RbCu2FeO3 (Pnma)

The starting structure is that of KLi2BO3 (Pnma), with B replaced by Fe, K replaced by Rb, and Li replaced by Cu.

Method
VASP relaxed the atoms and the lattice in PBE+U, with PBE PAW potentials (O, Fe_pv, Cu, Rb_sv), a 520 eV cutoff, Gaussian smearing of 0.05 eV, U = 5.3 eV on Fe d and 3×3×4 k-points along the computed cell's own vectors. r2SCAN was run once at that geometry, with no U, from the same starting spins. The spins are collinear and spin–orbit coupling is left out, so no moment has an orbital part. An atom's moment is the part within a sphere round it, so the atoms' moments needn't add up to the cell's. In a test, such moments on V to Ni lay typically 0.2 to 0.4 μB from measured ordered moments. In a test, a search of spin orders like the one below ended with antiparallel spins for three in four known antiferromagnets, and with parallel ones for seven in eight ferromagnets.

Computing times, on virtual CPUs of a shared Intel Xeon server
Method | k-points | Work | Runs | Total CPU time
PBE+U (VASP) | 3×3×4 | 1 cell of 28 atoms, relaxed | 6 | 17 h
r2SCAN (VASP) | 3×3×4 | 1 cell of 28 atoms, fixed geometry | 1 | 2.6 h
A total includes any relaxation, mostly from another method's geometry, and further runs for band edges, spin states, other properties or references, whose cells and meshes can differ.

The atoms moved far, or the cell changed much in shape, as it relaxed. So its bonds may not be those of the starting structure. In a metal, r2SCAN tends to overstate moments. The PBE+U formation energy is against the pure elements, each relaxed by the same method but with no U on Fe. It includes the fitted corrections of Wang et al. (2021) that the Materials Project uses: −0.687 eV for each O and −2.256 eV for each Fe. In a test on known compounds, such values lay typically 0.05 eV per atom from measured enthalpies, and over 0.18 in one case of ten. It doesn't show whether the crystal is stable against other compounds.

Structure
The crystal is orthorhombic, Pnma (No. 62), with a = 9.567 Å, b = 8.138 Å, c = 6.229 Å. These and the sites are of the conventional cell, and the computed one has 28 atoms.

Element | Site | Position | Spin moment in PBE+U (μB) | Spin moment in r2SCAN (μB)
O | 8d | 0.2242, 0.0525, 0.4088 | −0.03 | 0.22
O | 4c | 0.0337, 1/4, 0.1261 | 0.01 | 0.17
Fe | 4c | 0.3357, 1/4, 0.3939 | 3.65 | 3.62
Cu | 8d | 0.1701, 0.0807, 0.0889 | −0.19 | 0.32
Rb | 4c | 0.0062, 1/4, 0.6074 | 0.00 | 0.00

Results
Net spin moment of the 28-atom cell: PBE+U gives 13.03 μB, r2SCAN gives 19.98 μB
Formation energy: PBE+U gives −1.083 eV/atom
Volume: PBE+U gives 17.32 Å³ per atom

In PBE+U the state given has parallel spins, and no gap or one of under 0.1 eV. Its spins started with sizes of 5 μB on Fe and 1 μB on Cu. The crystal was first relaxed from a start with parallel spins, and two other patterns of signs were then tried at that geometry. The first state is the one given. The nearest other had antiparallel spins that don't cancel, with a net moment of 7.29 μB for this cell, and lay 26 meV per atom of Fe above it. An order that wasn't tried may lie lower. The relaxation kept the symmetry of the atoms and their starting spins. Any distortions of under 0.02 Å were then averaged out. r2SCAN reached another spin state than PBE+U did.